Relaxed structures: Zr2NiAl8

One point defect at a time was put into Zr2NiAl8: Al vacancy (site 2 of 3); Zr vacancy; Al-on-Zr antisite. The perfect cell has 33 atoms. Its lattice was held, and the atoms relaxed.

Zr2NiAl8 (P4/mmm), relaxed in r2SCAN+SOC:
{"group": "P4/mmm", "cell": {"a": 4.096, "c": 10.777}, "sites": [["Al", "2e", 0, 0.5, 0.5], ["Al", "2h", 0.5, 0.5, 0.3064], ["Al", "4i", 0, 0.5, 0.1218], ["Ni", "1a", 0, 0, 0], ["Zr", "2g", 0, 0, 0.3139]]}

A neutral Al vacancy (site 2 of 3) in Zr2NiAl8 (P4/mmm), 33-atom cell, relaxed in r2SCAN:
{"group": "Cmm2", "cell": {"a": 5.793, "b": 17.378, "c": 10.774}, "sites": [["Al", "2b", 0, 0.5, 0.6952], ["Al", "4c", 0.25, 0.25, 0.1219], ["Al", "4c", 0.25, 0.25, 0.4991], ["Al", "4c", 0.25, 0.25, 0.8779], ["Al", "4e", 0, 0.1649, 0.3072], ["Al", "4e", 0, 0.1662, 0.6907], ["Al", "8f", 0.2454, 0.4185, 0.1258], ["Al", "8f", 0.2464, 0.4182, 0.496], ["Al", "8f", 0.2489, 0.0836, 0.8798], ["Ni", "2a", 0, 0, 0.0005], ["Ni", "4e", 0, 0.3332, 0.0005], ["Zr", "2a", 0, 0, 0.3107], ["Zr", "2a", 0, 0, 0.6881], ["Zr", "4e", 0, 0.3316, 0.3114], ["Zr", "4e", 0, 0.3336, 0.6875]]}

A neutral Al vacancy (site 2 of 3) in Zr2NiAl8 (P4/mmm), 33-atom cell, relaxed in PBEsol:
{"group": "Cmm2", "cell": {"a": 5.776, "b": 17.327, "c": 10.742}, "sites": [["Al", "2b", 0, 0.5, 0.6948], ["Al", "4c", 0.25, 0.25, 0.1223], ["Al", "4c", 0.25, 0.25, 0.4992], ["Al", "4c", 0.25, 0.25, 0.8773], ["Al", "4e", 0, 0.1649, 0.3079], ["Al", "4e", 0, 0.1661, 0.6898], ["Al", "8f", 0.2445, 0.4187, 0.1269], ["Al", "8f", 0.2453, 0.4185, 0.4954], ["Al", "8f", 0.2489, 0.0836, 0.8795], ["Ni", "2a", 0, 0, 0.0011], ["Ni", "4e", 0, 0.3333, 0.0007], ["Zr", "2a", 0, 0, 0.311], ["Zr", "2a", 0, 0, 0.6877], ["Zr", "4e", 0, 0.3313, 0.3115], ["Zr", "4e", 0, 0.3336, 0.6871]]}

A neutral Al vacancy (site 2 of 3) in Zr2NiAl8 (P4/mmm), 33-atom cell, relaxed in r2SCAN+SOC:
{"group": "Cmm2", "cell": {"a": 5.793, "b": 17.378, "c": 10.777}, "sites": [["Al", "2b", 0, 0.5, 0.6952], ["Al", "4c", 0.25, 0.25, 0.1219], ["Al", "4c", 0.25, 0.25, 0.4991], ["Al", "4c", 0.25, 0.25, 0.8779], ["Al", "4e", 0, 0.1649, 0.3072], ["Al", "4e", 0, 0.1662, 0.6907], ["Al", "8f", 0.2455, 0.4185, 0.1258], ["Al", "8f", 0.2464, 0.4182, 0.496], ["Al", "8f", 0.249, 0.0836, 0.8798], ["Ni", "2a", 0, 0, 0.0005], ["Ni", "4e", 0, 0.3332, 0.0005], ["Zr", "2a", 0, 0, 0.3107], ["Zr", "2a", 0, 0, 0.6881], ["Zr", "4e", 0, 0.3316, 0.3114], ["Zr", "4e", 0, 0.3336, 0.6875]]}

A neutral Zr vacancy in Zr2NiAl8 (P4/mmm), 33-atom cell, relaxed in r2SCAN:
{"group": "Cmm2", "cell": {"a": 5.793, "b": 17.378, "c": 10.774}, "sites": [["Al", "2b", 0, 0.5, 0.305], ["Al", "2b", 0, 0.5, 0.6927], ["Al", "4c", 0.25, 0.25, 0.1234], ["Al", "4c", 0.25, 0.25, 0.4986], ["Al", "4c", 0.25, 0.25, 0.8791], ["Al", "4e", 0, 0.1617, 0.3071], ["Al", "4e", 0, 0.1657, 0.6907], ["Al", "8f", 0.2437, 0.081, 0.1279], ["Al", "8f", 0.2451, 0.0814, 0.493], ["Al", "8f", 0.2483, 0.4159, 0.88], ["Ni", "2a", 0, 0, 0.9973], ["Ni", "4e", 0, 0.3331, 0.0023], ["Zr", "2a", 0, 0, 0.6873], ["Zr", "4e", 0, 0.3321, 0.3116], ["Zr", "4e", 0, 0.3326, 0.6874]]}

A neutral Zr vacancy in Zr2NiAl8 (P4/mmm), 33-atom cell, relaxed in PBEsol:
{"group": "Cmm2", "cell": {"a": 5.776, "b": 17.327, "c": 10.742}, "sites": [["Al", "2b", 0, 0.5, 0.3057], ["Al", "2b", 0, 0.5, 0.6919], ["Al", "4c", 0.25, 0.25, 0.124], ["Al", "4c", 0.25, 0.25, 0.4987], ["Al", "4c", 0.25, 0.25, 0.8787], ["Al", "4e", 0, 0.1617, 0.3076], ["Al", "4e", 0, 0.1657, 0.6901], ["Al", "8f", 0.2438, 0.081, 0.1283], ["Al", "8f", 0.2452, 0.0814, 0.4931], ["Al", "8f", 0.2484, 0.4159, 0.8795], ["Ni", "2a", 0, 0, 0.9969], ["Ni", "4e", 0, 0.3332, 0.0025], ["Zr", "2a", 0, 0, 0.6872], ["Zr", "4e", 0, 0.3321, 0.312], ["Zr", "4e", 0, 0.3325, 0.6871]]}

A neutral Zr vacancy in Zr2NiAl8 (P4/mmm), 33-atom cell, relaxed in r2SCAN+SOC:
{"group": "Cmm2", "cell": {"a": 5.793, "b": 17.378, "c": 10.777}, "sites": [["Al", "2b", 0, 0.5, 0.305], ["Al", "2b", 0, 0.5, 0.6928], ["Al", "4c", 0.25, 0.25, 0.1234], ["Al", "4c", 0.25, 0.25, 0.4986], ["Al", "4c", 0.25, 0.25, 0.8791], ["Al", "4e", 0, 0.1616, 0.3071], ["Al", "4e", 0, 0.1657, 0.6907], ["Al", "8f", 0.2437, 0.081, 0.1279], ["Al", "8f", 0.2451, 0.0814, 0.493], ["Al", "8f", 0.2483, 0.416, 0.88], ["Ni", "2a", 0, 0, 0.9973], ["Ni", "4e", 0, 0.3331, 0.0023], ["Zr", "2a", 0, 0, 0.6873], ["Zr", "4e", 0, 0.3321, 0.3116], ["Zr", "4e", 0, 0.3326, 0.6874]]}

A neutral Al-on-Zr antisite in Zr2NiAl8 (P4/mmm), 33-atom cell, relaxed in r2SCAN:
{"group": "Cmm2", "cell": {"a": 5.793, "b": 17.378, "c": 10.774}, "sites": [["Al", "2a", 0, 0, 0.3097], ["Al", "2b", 0, 0.5, 0.3073], ["Al", "2b", 0, 0.5, 0.6919], ["Al", "4c", 0.25, 0.25, 0.1226], ["Al", "4c", 0.25, 0.25, 0.4997], ["Al", "4c", 0.25, 0.25, 0.8792], ["Al", "4e", 0, 0.1617, 0.3078], ["Al", "4e", 0, 0.1658, 0.6913], ["Al", "8f", 0.2458, 0.0816, 0.4945], ["Al", "8f", 0.246, 0.0814, 0.1265], ["Al", "8f", 0.2489, 0.4157, 0.8796], ["Ni", "2a", 0, 0, 0.9938], ["Ni", "4e", 0, 0.3332, 0.0017], ["Zr", "2a", 0, 0, 0.691], ["Zr", "4e", 0, 0.3295, 0.312], ["Zr", "4e", 0, 0.3323, 0.6876]]}

A neutral Al-on-Zr antisite in Zr2NiAl8 (P4/mmm), 33-atom cell, relaxed in PBEsol:
{"group": "Cmm2", "cell": {"a": 5.776, "b": 17.327, "c": 10.742}, "sites": [["Al", "2a", 0, 0, 0.3101], ["Al", "2b", 0, 0.5, 0.3076], ["Al", "2b", 0, 0.5, 0.6916], ["Al", "4c", 0.25, 0.25, 0.1231], ["Al", "4c", 0.25, 0.25, 0.4998], ["Al", "4c", 0.25, 0.25, 0.8788], ["Al", "4e", 0, 0.1623, 0.3083], ["Al", "4e", 0, 0.1658, 0.6909], ["Al", "8f", 0.2463, 0.0817, 0.1262], ["Al", "8f", 0.2464, 0.0819, 0.4953], ["Al", "8f", 0.2486, 0.4158, 0.8789], ["Ni", "2a", 0, 0, 0.9938], ["Ni", "4e", 0, 0.3332, 0.0015], ["Zr", "2a", 0, 0, 0.6908], ["Zr", "4e", 0, 0.3297, 0.3123], ["Zr", "4e", 0, 0.3322, 0.6876]]}

A neutral Al-on-Zr antisite in Zr2NiAl8 (P4/mmm), 33-atom cell, relaxed in r2SCAN+SOC:
{"group": "Cmm2", "cell": {"a": 5.793, "b": 17.378, "c": 10.777}, "sites": [["Al", "2a", 0, 0, 0.3096], ["Al", "2b", 0, 0.5, 0.3074], ["Al", "2b", 0, 0.5, 0.6919], ["Al", "4c", 0.25, 0.25, 0.1226], ["Al", "4c", 0.25, 0.25, 0.4998], ["Al", "4c", 0.25, 0.25, 0.8792], ["Al", "4e", 0, 0.1617, 0.3078], ["Al", "4e", 0, 0.1658, 0.6914], ["Al", "8f", 0.2457, 0.0816, 0.4945], ["Al", "8f", 0.246, 0.0814, 0.1265], ["Al", "8f", 0.2489, 0.4157, 0.8796], ["Ni", "2a", 0, 0, 0.9939], ["Ni", "4e", 0, 0.3332, 0.0017], ["Zr", "2a", 0, 0, 0.6911], ["Zr", "4e", 0, 0.3295, 0.312], ["Zr", "4e", 0, 0.3323, 0.6876]]}
